Crystal record: MgCoB (P4/nmm)

The starting structure is a calculated one from the Alexandria database (agm005680803).

Our DFT code relaxed the cell in r2SCAN, with our DFT code's soft PAW datasets, plane waves to 500 eV, Gaussian smearing of 0.1 eV. A copy was also relaxed with PBEsol (our DFT code).

Computing times, on virtual CPUs of a shared AMD EPYC server
Method | k-points | One run
r2SCAN (our DFT code) | 11×11×7 | 31 s on 1 CPU
PBEsol (our DFT code) | 11×11×7 | 22 s on 1 CPU
MS-PBEl (VASP) | 11×11×7 | not given
SCAN (GPAW) | 11×11×7 | not given
HSE06 (our DFT code) | 9×9×6 | 52 s on 4 CPUs
RPA@r2SCAN (VASP) | n/a | not given
PBEsol+DMFT (w2dynamics) | 16×16×10 | not given
One run is the wall time to compute the 6-atom cell from scratch, at fixed geometry with those k-points, plus any analysis of its bands, orbitals and charges, which differs between methods. The RPA's time for a cell covers about twenty starts of its program, on the primitive cell and several k-meshes, which count as one run. DMFT's k-points and times are for primitive cells, which can have fewer atoms, and one run covers its bands and all the iterations of its loop.

The properties listed below are for a state with no moment on Co. The plasma energy is the unscreened one, from the bands' slopes on the Fermi surface, which was sampled on a fine grid of its own, and not on the k-mesh. It is not the plasmon's energy, which is shifted by transitions between bands. Among metals that have been measured, Drude fits to optical data mostly come within 10% of such values for simple and noble metals. They are up to about 40% lower for transition metals and their compounds, and lower still for strongly correlated ones. The mean over directions is a root mean square. The resistivity is only the part that phonons cause in a perfect, ordered crystal, by the Boltzmann equation with harmonic phonons and no thermal expansion. In tests, half of 74 compounds measured 1.1 to 2 times r2SCAN's value, or 1.2 to 2.1 times PBEsol's, in part from their defects. A quarter measured more, carbides often several times as much, and a few about a third less than was computed. The mean over directions is the inverse of the mean conductivity, and is near a polycrystal's value.

Property | Method and value
Formation energy (eV/atom) | r2SCAN gives −0.166, PBEsol gives −0.249
Volume per atom (Å³) | r2SCAN gives 11.54, PBEsol gives 11.43
Resistivity from phonons at 300 K (mean over directions), in μΩ cm | r2SCAN gives 14.3, PBEsol gives 13.0
Drude plasma energy (mean over directions), in eV | r2SCAN gives 3.96, PBEsol gives 3.87

It has no band gap in r2SCAN. It has none in HSE06 either. Dynamical mean-field theory (PBEsol+DMFT in w2dynamics; U = 7.3 eV and J = 0.88 eV on Co d) describes the paramagnet at 600 K. Such results depend on U and J. The paramagnet is a Fermi liquid. It has a mass enhancement of 1.1 and no large unscreened d moment.

At 0 K, r2SCAN finds no imaginary vibration in a supercell of 192 atoms. The RPA's numerical error is about 5 meV per atom in a crystal with a clear gap and 15 in one without, or at times three times that, so it doesn't resolve smaller differences. Its formation energies count from magnetic elements whose own energies can be 0.1 to 0.2 eV per atom off. In RPA@r2SCAN (VASP), at the r2SCAN geometry, this crystal's formation energy from the elements is −0.135 eV/atom.

The crystal is tetragonal (P4/nmm). Its primitive cell in POSCAR format:
MgCoB
1.0
3.4967 0 0
0 3.4967 0
0 0 5.6654
B Mg Co
2 2 2
Direct
0.5 0 0.8258
0 0.5 0.1742
0.5 0 0.3415
0 0.5 0.6585
0 0 0
0.5 0.5 0